Relaxed structures: SnSSe

In a sheet of SnSSe, every Sn atom was replaced by Ge or Zr. Each began in the structure of SnSSe, and the atoms and the in-plane lattice relaxed within its symmetry.

A sheet of SnSSe, relaxed in r2SCAN (VASP):
6
Lattice="6.4905 0 0 0 3.7571 0 0 0 16.246" pbc="T T F"
Se 2.148 0 6.525
S 5.394 1.879 6.685
Sn 6.454 0 8.124
Sn 3.256 1.879 8.122
S 4.316 0 9.561
Se 1.072 1.879 9.721

A sheet of SnSSe, relaxed in MS2 (GPAW):
6
Lattice="6.4549 0 0 0 3.7359 0 0 0 16.246" pbc="T T F"
Se 2.136 0 6.531
S 5.364 1.868 6.685
Sn 6.422 0 8.123
Sn 3.235 1.868 8.123
S 4.293 0 9.561
Se 1.065 1.868 9.715

A sheet of SnSSe, relaxed in LDA (CP2K):
6
Lattice="6.3876 0 0 0 3.6977 0 0 0 16.246" pbc="T T F"
Se 2.117 0 6.529
S 5.306 1.849 6.68
Sn 6.355 0 8.12
Sn 3.2 1.849 8.126
S 4.25 0 9.566
Se 1.051 1.849 9.717

A sheet of GeSSe, relaxed in r2SCAN (VASP):
6
Lattice="6.0684 0 0 0 3.5182 0 0 0 16.0526" pbc="T T F"
Se 2.009 0 6.518
S 5.035 1.759 6.668
Ge 6.024 0 8.033
Ge 3.055 1.759 8.019
S 4.044 0 9.385
Se 1.001 1.759 9.534

A sheet of GeSSe, relaxed in PBEsol (VASP):
6
Lattice="6.0083 0 0 0 3.4896 0 0 0 16.0526" pbc="T T F"
Se 1.992 0 6.503
S 4.972 1.745 6.649
Ge 5.961 0 8.011
Ge 3.028 1.745 8.042
S 4.017 0 9.404
Se 0.988 1.745 9.55

A sheet of GeSSe, relaxed in LDA (CP2K):
6
Lattice="5.954 0 0 0 3.4605 0 0 0 16.0526" pbc="T T F"
Se 1.972 0 6.513
S 4.927 1.73 6.659
Ge 5.908 0 8.013
Ge 2.999 1.73 8.04
S 3.98 0 9.394
Se 0.981 1.73 9.54

A sheet of ZrSSe, relaxed in r2SCAN (VASP):
6
Lattice="6.4897 0 0 0 3.7536 0 0 0 16.2849" pbc="T T F"
Se 2.142 0 6.553
S 5.407 1.877 6.737
Zr 6.448 0 8.128
Zr 3.26 1.877 8.157
S 4.301 0 9.548
Se 1.077 1.877 9.732

A sheet of ZrSSe, relaxed in MS2 (GPAW):
6
Lattice="6.4505 0 0 0 3.7309 0 0 0 16.2849" pbc="T T F"
Se 2.132 0 6.547
S 5.373 1.865 6.725
Zr 6.412 0 8.123
Zr 3.238 1.865 8.162
S 4.277 0 9.56
Se 1.067 1.865 9.738

A sheet of ZrSSe, relaxed in LDA (CP2K):
6
Lattice="6.3155 0 0 0 3.6566 0 0 0 16.2849" pbc="T T F"
Se 2.084 0 6.54
S 5.263 1.828 6.733
Zr 6.277 0 8.127
Zr 3.17 1.828 8.157
S 4.185 0 9.552
Se 1.048 1.828 9.745

A sheet of ZrSSe, held on the lattice of SnSSe, relaxed in r2SCAN (VASP):
6
Lattice="6.491 0 0 0 3.7571 0 0 0 16.246" pbc="T T F"
Se 2.141 0 6.534
S 5.41 1.879 6.718
Zr 6.449 0 8.111
Zr 3.261 1.879 8.135
S 4.301 0 9.527
Se 1.078 1.879 9.712

A sheet of ZrSSe, held on the lattice of SnSSe, relaxed in LDA (CP2K):
6
Lattice="6.3877 0 0 0 3.6981 0 0 0 16.246" pbc="T T F"
Se 2.107 0 6.54
S 5.324 1.849 6.732
Zr 6.348 0 8.108
Zr 3.208 1.849 8.138
S 4.232 0 9.514
Se 1.061 1.849 9.706
